Crystal record: NaCuI2 (P4/mmm)

This crystal was modelled from LiCuCl2 (P4/mmm; itself made from LiCl by substitution) by replacing Cl by F, then replacing Li by Na, then replacing F by I.

Method
PBE: plane-wave DFT (GPAW), gave the structure
PET-MAD-S 1.6: machine-learned potential, relaxed for itself
r2SCAN: meta-GGA DFT (Quantum ESPRESSO), at the PBE geometry

Computing times, on virtual CPUs of a shared server
Method | k-points | One run
PBE (GPAW) | 7×7×5 | 38 s on 2 CPUs
r2SCAN (Quantum ESPRESSO) | 7×7×5 | not given
PET-MAD-S 1.6 | n/a | under 1 s on 1 CPU
One run is the wall time to compute the 4-atom cell from scratch, at fixed geometry with those k-points, plus any analysis of its bands, orbitals and charges, which differs between methods.

A machine-learned potential finds that this structure, once disturbed, distorts and gains at least 148 meV per atom. Spin-orbit coupling is left out of the properties listed below, though the crystal holds I. The formation energy's elemental references include the I2 molecule.

Properties
Band gap (eV): PBE gives 0.00, r2SCAN gives 0.61
Formation energy (eV/atom): PBE gives −0.624, PET-MAD-S 1.6 gives −0.762
Volume per atom (Å³): PBE gives 28.48, PET-MAD-S 1.6 gives 27.55
Bulk modulus (GPa): PBE gives 26, PET-MAD-S 1.6 gives 31
Shear modulus (GPa): PBE gives 11, PET-MAD-S 1.6 gives 15

It has no band gap in PBE. Local-orbital LDA in the program SIESTA disagrees on the volume per atom, giving 25.31 Å³.

Stability
At 0 K, PBE finds it unstable, with imaginary vibration at the zone centre (down to 78i cm⁻¹).

Structure
data_NaCuI2
_symmetry_space_group_name_H-M 'P4/mmm'
_symmetry_Int_Tables_number 123
_cell_length_a 4.318
_cell_length_b 4.318
_cell_length_c 6.109
_cell_angle_alpha 90
_cell_angle_beta 90
_cell_angle_gamma 90
loop_
_atom_site_label
_atom_site_fract_x
_atom_site_fract_y
_atom_site_fract_z
Na1 0 0 0
I1 0 0 0.5
I2 0.5 0.5 0
Cu1 0.5 0.5 0.5